Relaxed structures: ScAg2Mg

Biaxial strain was applied to ScAg2Mg in the (110) plane. Positive strain is tensile. The atoms and the rest of the lattice relaxed, so that the only stress is the imposed one.

ScAg2Mg (Fm-3m), -1.2% biaxial strain in the (110) plane, relaxed in PBEsol (GPAW):
{"group": "Immm", "cell": {"a": 4.647, "b": 4.746, "c": 6.571}, "sites": [["Ag", "4j", 0, 0.5, 0.2516], ["Mg", "2a", 0, 0, 0], ["Sc", "2c", 0, 0, 0.5]]}

ScAg2Mg (Fm-3m), -2.4% biaxial strain in the (110) plane, relaxed in PBEsol (GPAW):
{"group": "Immm", "cell": {"a": 4.59, "b": 4.787, "c": 6.491}, "sites": [["Ag", "4j", 0, 0.5, 0.2532], ["Mg", "2a", 0, 0, 0], ["Sc", "2c", 0, 0, 0.5]]}

ScAg2Mg (Fm-3m), -3.6% biaxial strain in the (110) plane, relaxed in PBEsol (GPAW):
{"group": "Immm", "cell": {"a": 4.534, "b": 4.829, "c": 6.412}, "sites": [["Ag", "4j", 0, 0.5, 0.2546], ["Mg", "2a", 0, 0, 0], ["Sc", "2c", 0, 0, 0.5]]}

ScAg2Mg (Fm-3m), -3.6% biaxial strain in the (110) plane, other dimensions held, relaxed in PBEsol (GPAW):
{"group": "Immm", "cell": {"a": 4.534, "b": 4.703, "c": 6.412}, "sites": [["Ag", "4j", 0, 0.5, 0.2527], ["Mg", "2a", 0, 0, 0], ["Sc", "2c", 0, 0, 0.5]]}
